Relaxed structures: NaBeSb

Biaxial strain was applied to NaBeSb in the (0001) plane. Positive strain is tensile. The atoms and the rest of the lattice relaxed, so that the only stress is the imposed one.

NaBeSb (P63/mmc), relaxed in PBEsol (VASP):
{"group": "P6_3/mmc", "cell": {"a": 4.14, "c": 9.168}, "sites": [["Be", "2d", "1/3", "2/3", 0.75], ["Na", "2a", 0, 0, 0], ["Sb", "2c", "1/3", "2/3", 0.25]]}

NaBeSb (P63/mmc), relaxed in PBEsol+D3 (GPAW):
{"group": "P6_3/mmc", "cell": {"a": 4.121, "c": 8.925}, "sites": [["Be", "2d", "1/3", "2/3", 0.75], ["Na", "2a", 0, 0, 0], ["Sb", "2c", "1/3", "2/3", 0.25]]}

NaBeSb (P63/mmc), -0.8% biaxial strain in the (0001) plane, relaxed in PBEsol (VASP):
{"group": "P6_3/mmc", "cell": {"a": 4.107, "c": 9.205}, "sites": [["Be", "2d", "1/3", "2/3", 0.75], ["Na", "2a", 0, 0, 0], ["Sb", "2c", "1/3", "2/3", 0.25]]}

NaBeSb (P63/mmc), -0.8% biaxial strain in the (0001) plane, relaxed in r2SCAN (GPAW):
{"group": "P6_3/mmc", "cell": {"a": 4.119, "c": 9.301}, "sites": [["Be", "2d", "1/3", "2/3", 0.75], ["Na", "2a", 0, 0, 0], ["Sb", "2c", "1/3", "2/3", 0.25]]}

NaBeSb (P63/mmc), -1.6% biaxial strain in the (0001) plane, relaxed in PBEsol (VASP):
{"group": "P6_3/mmc", "cell": {"a": 4.074, "c": 9.24}, "sites": [["Be", "2d", "1/3", "2/3", 0.75], ["Na", "2a", 0, 0, 0], ["Sb", "2c", "1/3", "2/3", 0.25]]}

NaBeSb (P63/mmc), -1.6% biaxial strain in the (0001) plane, relaxed in r2SCAN (GPAW):
{"group": "P6_3/mmc", "cell": {"a": 4.086, "c": 9.329}, "sites": [["Be", "2d", "1/3", "2/3", 0.75], ["Na", "2a", 0, 0, 0], ["Sb", "2c", "1/3", "2/3", 0.25]]}

NaBeSb (P63/mmc), -2.4% biaxial strain in the (0001) plane, relaxed in PBEsol (VASP):
{"group": "P6_3/mmc", "cell": {"a": 4.041, "c": 9.274}, "sites": [["Be", "2d", "1/3", "2/3", 0.75], ["Na", "2a", 0, 0, 0], ["Sb", "2c", "1/3", "2/3", 0.25]]}

NaBeSb (P63/mmc), -2.4% biaxial strain in the (0001) plane, relaxed in PBEsol+D3 (GPAW):
{"group": "P6_3/mmc", "cell": {"a": 4.022, "c": 9.043}, "sites": [["Be", "2d", "1/3", "2/3", 0.75], ["Na", "2a", 0, 0, 0], ["Sb", "2c", "1/3", "2/3", 0.25]]}

NaBeSb (P63/mmc), -2.4% biaxial strain in the (0001) plane, relaxed in r2SCAN (GPAW):
{"group": "P6_3/mmc", "cell": {"a": 4.052, "c": 9.356}, "sites": [["Be", "2d", "1/3", "2/3", 0.75], ["Na", "2a", 0, 0, 0], ["Sb", "2c", "1/3", "2/3", 0.25]]}

NaBeSb (P63/mmc), -2.4% biaxial strain in the (0001) plane, other dimensions held, relaxed in PBEsol (VASP):
{"group": "P6_3/mmc", "cell": {"a": 4.041, "c": 9.168}, "sites": [["Be", "2d", "1/3", "2/3", 0.75], ["Na", "2a", 0, 0, 0], ["Sb", "2c", "1/3", "2/3", 0.25]]}

NaBeSb (P63/mmc), -2.4% biaxial strain in the (0001) plane, other dimensions held, relaxed in r2SCAN (GPAW):
{"group": "P6_3/mmc", "cell": {"a": 4.052, "c": 9.272}, "sites": [["Be", "2d", "1/3", "2/3", 0.75], ["Na", "2a", 0, 0, 0], ["Sb", "2c", "1/3", "2/3", 0.25]]}
